Relaxed structures: ScRu

In ScRu, a fraction x of the Sc atoms was replaced by Al. Every composition used one cell of 4 atoms with 2 of these sites, and the atoms and the lattice relaxed.

ScRu (Pm-3m), relaxed in r2SCAN (VASP):
{"group": "Pm-3m", "cell": {"a": 3.199}, "sites": [["Ru", "1b", 0.5, 0.5, 0.5], ["Sc", "1a", 0, 0, 0]]}

ScRu (Pm-3m), relaxed in vdW-DF3-opt2 (Quantum ESPRESSO):
{"group": "Pm-3m", "cell": {"a": 3.181}, "sites": [["Ru", "1b", 0.5, 0.5, 0.5], ["Sc", "1a", 0, 0, 0]]}

ScAlRu2 (Fm-3m), relaxed in PBEsol (Quantum ESPRESSO):
{"group": "Fm-3m", "cell": {"a": 6.143}, "sites": [["Al", "4a", 0, 0, 0], ["Ru", "8c", 0.25, 0.25, 0.25], ["Sc", "4b", 0, 0, 0.5]]}

ScAlRu2 (Fm-3m), relaxed in vdW-DF3-opt2 (Quantum ESPRESSO):
{"group": "Fm-3m", "cell": {"a": 6.173}, "sites": [["Al", "4a", 0, 0, 0], ["Ru", "8c", 0.25, 0.25, 0.25], ["Sc", "4b", 0, 0, 0.5]]}

ScAlRu2 (Fm-3m), relaxed in LDA (VASP):
{"group": "Fm-3m", "cell": {"a": 6.1}, "sites": [["Al", "4a", 0, 0, 0], ["Ru", "8c", 0.25, 0.25, 0.25], ["Sc", "4b", 0, 0, 0.5]]}

ScAlRu2 (Fm-3m), relaxed in revTPSS (VASP):
{"group": "Fm-3m", "cell": {"a": 6.169}, "sites": [["Al", "4a", 0, 0, 0], ["Ru", "8c", 0.25, 0.25, 0.25], ["Sc", "4b", 0, 0, 0.5]]}

ScAlRu2 (Fm-3m), relaxed in AM05 (SIESTA):
{"group": "Fm-3m", "cell": {"a": 6.15}, "sites": [["Al", "4a", 0, 0, 0], ["Ru", "8c", 0.25, 0.25, 0.25], ["Sc", "4b", 0, 0, 0.5]]}

AlRu (Pm-3m), relaxed in revTPSS (VASP):
{"group": "Pm-3m", "cell": {"a": 2.981}, "sites": [["Al", "1a", 0, 0, 0], ["Ru", "1b", 0.5, 0.5, 0.5]]}
